Relaxed structures: Sr2Zr2As3Cl3

In Sr2Zr2As3Cl3, every As atom was replaced by P or Sb. Each began in the structure of Sr2Zr2As3Cl3, and the atoms and the lattice relaxed within its symmetry.

Sr2Zr2Sb3Cl3 (Amm2), held on the lattice of Sr2Zr2As3Cl3, relaxed in PBE (VASP):
{"group": "Amm2", "cell": {"a": 6.261, "b": 6.54, "c": 13.267}, "sites": [["Cl", "2a", 0, 0, 0.8488], ["Cl", "4e", 0.5, 0.2493, 0.4076], ["Sb", "2b", 0.5, 0, 0.1894], ["Sb", "4d", 0, 0.209, 0.6038], ["Sr", "2a", 0, 0, 0.3111], ["Sr", "2b", 0.5, 0, 0.6083], ["Zr", "4c", 0.257, 0, 0.0097]]}
